Crystal record: Sr2GeI6 (R-3m)

The starting structure is a calculated one, made by putting other elements into a structure from the Materials Project or the Crystallography Open Database and relaxing it with the learned potential PET-OMat.

Method
We optimised the atoms and lattice with plane-wave r2SCAN+D3(BJ) in our DFT code, keeping the symmetry. For comparison we relaxed it with the hybrid HSE06+D3(BJ) (our DFT code) and rVV10 (our DFT code).

Computing times, on virtual CPUs of a shared AMD EPYC server
Method | k-points | One run
r2SCAN+D3(BJ) (our DFT code) | 6×6×6 | 2.1 min on 1 CPU
r2SCAN+D3(BJ) (VASP) | 6×6×6 | not given
rVV10 (our DFT code) | 6×6×6 | 54 s on 1 CPU
r2SCAN+rVV10 (VASP) | 6×6×6 | not given
DSH (VASP) | 3×3×3 | not given
HSE06+D3(BJ) (our DFT code) | 4×4×4 | 65 s on 4 CPUs
One run is the wall time to compute the 9-atom cell from scratch, at fixed geometry with those k-points, plus any analysis of its bands, orbitals and charges, which differs between methods. One run of DSH (VASP) leaves out the run for its permittivity. Semilocal runs correct the energies, forces and stresses of HSE06+D3(BJ) (our DFT code) for a coarse k-mesh, and a single run's time leaves them out.

Spin-orbit coupling is left out of the properties listed below, though the crystal holds I. The formation energy's elemental references include the I2 molecule. HSE06+D3(BJ) (our DFT code): In tests on layered crystals, this functional made a layer's own lattice about 1% too small, and put the layers about 3% too close. The HSE06+D3(BJ) k-mesh is coarse, which can put its gap about 0.05 eV off. A review of the runs doubts the band gap from DSH (VASP), as the k-mesh, or the interpolation on it, may be too coarse.

Structure
The crystal is trigonal, R-3m (No. 166, hexagonal axes), with a = 4.559 Å, c = 63.329 Å. Its sites are Ge 3a (0, 0, 0); Sr 6c (0, 0, 0.4427); I 6c (0, 0, 0.0792), 6c (0, 0, 0.1938), 6c (0, 0, 0.3081). Sr has 6 I at 3.25 Å; Ge has 6 I at 3.08 Å.

Properties
Property | r2SCAN+D3(BJ) | HSE06+D3(BJ) | rVV10
Band gap (eV) | 1.93 | 2.32 | 1.71
Formation energy (eV/atom) | −1.625 | −1.676 | −1.593
Volume per atom (Å³) | 42.22 | 39.59 | 41.93
Bulk modulus (GPa) | n/a | 16 | 16
Harmonic-mean electron mass (m_e) | 0.405 | 0.375 | 0.377
Harmonic-mean hole mass (m_e) | 1.50 | 1.34 | 1.73

In r2SCAN+D3(BJ) the gap is indirect; the valence edge is mainly I p; the conduction edge is mainly Ge p. The hybrid DSH in the program VASP disagrees on the band gap, giving 3.73 eV.

Stability
At 0 K, r2SCAN+D3(BJ) finds it unstable, with imaginary vibration at the zone centre (down to 49i cm⁻¹), though rVV10 finds no imaginary vibration at the zone centre.